Relaxed structures: NbRu2Al

In NbRu2Al, one Al atom in 8 was replaced by Li, Co or Cu. All runs used one cell of 32 atoms, in which the atoms and the lattice relaxed.

Li substituting for Al in NbRu2Al (Fm-3m), 1 in 8, relaxed in r2SCAN:
{"group": "Fm-3m", "cell": {"a": 12.291}, "sites": [["Al", "4a", 0, 0, 0], ["Al", "24d", 0, 0.25, 0.25], ["Li", "4b", 0, 0, 0.5], ["Nb", "8c", 0.25, 0.25, 0.25], ["Nb", "24e", 0, 0, 0.2517], ["Ru", "32f", 0.1248, 0.1248, 0.1248], ["Ru", "32f", 0.1256, 0.1256, 0.3744]]}

Li substituting for Al in NbRu2Al (Fm-3m), 1 in 8, relaxed in PBEsol:
{"group": "Fm-3m", "cell": {"a": 12.233}, "sites": [["Al", "4a", 0, 0, 0], ["Al", "24d", 0, 0.25, 0.25], ["Li", "4b", 0, 0, 0.5], ["Nb", "8c", 0.25, 0.25, 0.25], ["Nb", "24e", 0, 0, 0.2517], ["Ru", "32f", 0.1248, 0.1248, 0.1248], ["Ru", "32f", 0.1254, 0.1254, 0.3746]]}

Li substituting for Al in NbRu2Al (Fm-3m), 1 in 8, relaxed in r2SCAN+rVV10:
{"group": "Fm-3m", "cell": {"a": 12.264}, "sites": [["Al", "4a", 0, 0, 0], ["Al", "24d", 0, 0.25, 0.25], ["Li", "4b", 0, 0, 0.5], ["Nb", "8c", 0.25, 0.25, 0.25], ["Nb", "24e", 0, 0, 0.2517], ["Ru", "32f", 0.1248, 0.1248, 0.1248], ["Ru", "32f", 0.1256, 0.1256, 0.3744]]}

Co substituting for Al in NbRu2Al (Fm-3m), 1 in 8, spin-polarized, relaxed in r2SCAN:
{"group": "Fm-3m", "cell": {"a": 12.294}, "sites": [["Al", "4a", 0, 0, 0], ["Al", "24d", 0, 0.25, 0.25], ["Co", "4b", 0, 0, 0.5], ["Nb", "8c", 0.25, 0.25, 0.25], ["Nb", "24e", 0, 0, 0.2524], ["Ru", "32f", 0.1249, 0.1249, 0.1249], ["Ru", "32f", 0.1259, 0.1259, 0.3741]]}

Co substituting for Al in NbRu2Al (Fm-3m), 1 in 8, spin-polarized, relaxed in PBEsol:
{"group": "Fm-3m", "cell": {"a": 12.231}, "sites": [["Al", "4a", 0, 0, 0], ["Al", "24d", 0, 0.25, 0.25], ["Co", "4b", 0, 0, 0.5], ["Nb", "8c", 0.25, 0.25, 0.25], ["Nb", "24e", 0, 0, 0.2527], ["Ru", "32f", 0.125, 0.125, 0.125], ["Ru", "32f", 0.1256, 0.1256, 0.3744]]}

Co substituting for Al in NbRu2Al (Fm-3m), 1 in 8, spin-polarized, relaxed in r2SCAN+rVV10:
{"group": "Fm-3m", "cell": {"a": 12.266}, "sites": [["Al", "4a", 0, 0, 0], ["Al", "24d", 0, 0.25, 0.25], ["Co", "4b", 0, 0, 0.5], ["Nb", "8c", 0.25, 0.25, 0.25], ["Nb", "24e", 0, 0, 0.2524], ["Ru", "32f", 0.1249, 0.1249, 0.1249], ["Ru", "32f", 0.1259, 0.1259, 0.3741]]}

Cu substituting for Al in NbRu2Al (Fm-3m), 1 in 8, relaxed in r2SCAN:
{"group": "Fm-3m", "cell": {"a": 12.293}, "sites": [["Al", "4a", 0, 0, 0], ["Al", "24d", 0, 0.25, 0.25], ["Cu", "4b", 0, 0, 0.5], ["Nb", "8c", 0.25, 0.25, 0.25], ["Nb", "24e", 0, 0, 0.2529], ["Ru", "32f", 0.1246, 0.1246, 0.1246], ["Ru", "32f", 0.1264, 0.1264, 0.3736]]}

Cu substituting for Al in NbRu2Al (Fm-3m), 1 in 8, relaxed in PBEsol:
{"group": "Fm-3m", "cell": {"a": 12.235}, "sites": [["Al", "4a", 0, 0, 0], ["Al", "24d", 0, 0.25, 0.25], ["Cu", "4b", 0, 0, 0.5], ["Nb", "8c", 0.25, 0.25, 0.25], ["Nb", "24e", 0, 0, 0.2531], ["Ru", "32f", 0.1246, 0.1246, 0.1246], ["Ru", "32f", 0.1264, 0.1264, 0.3736]]}

Cu substituting for Al in NbRu2Al (Fm-3m), 1 in 8, relaxed in r2SCAN+rVV10:
{"group": "Fm-3m", "cell": {"a": 12.265}, "sites": [["Al", "4a", 0, 0, 0], ["Al", "24d", 0, 0.25, 0.25], ["Cu", "4b", 0, 0, 0.5], ["Nb", "8c", 0.25, 0.25, 0.25], ["Nb", "24e", 0, 0, 0.2529], ["Ru", "32f", 0.1246, 0.1246, 0.1246], ["Ru", "32f", 0.1263, 0.1263, 0.3737]]}

Cu substituting for Al in NbRu2Al (Fm-3m), 1 in 8, relaxed in HISS:
{"group": "Fm-3m", "cell": {"a": 12.203}, "sites": [["Al", "4a", 0, 0, 0], ["Al", "24d", 0, 0.25, 0.25], ["Cu", "4b", 0, 0, 0.5], ["Nb", "8c", 0.25, 0.25, 0.25], ["Nb", "24e", 0, 0, 0.2527], ["Ru", "32f", 0.1246, 0.1246, 0.1246], ["Ru", "32f", 0.1266, 0.1266, 0.3734]]}

Cu substituting for Al in NbRu2Al (Fm-3m), 1 in 8, relaxed in HSE06:
{"group": "Fm-3m", "cell": {"a": 12.237}, "sites": [["Al", "4a", 0, 0, 0], ["Al", "24d", 0, 0.25, 0.25], ["Cu", "4b", 0, 0, 0.5], ["Nb", "8c", 0.25, 0.25, 0.25], ["Nb", "24e", 0, 0, 0.2528], ["Ru", "32f", 0.1246, 0.1246, 0.1246], ["Ru", "32f", 0.1266, 0.1266, 0.3734]]}
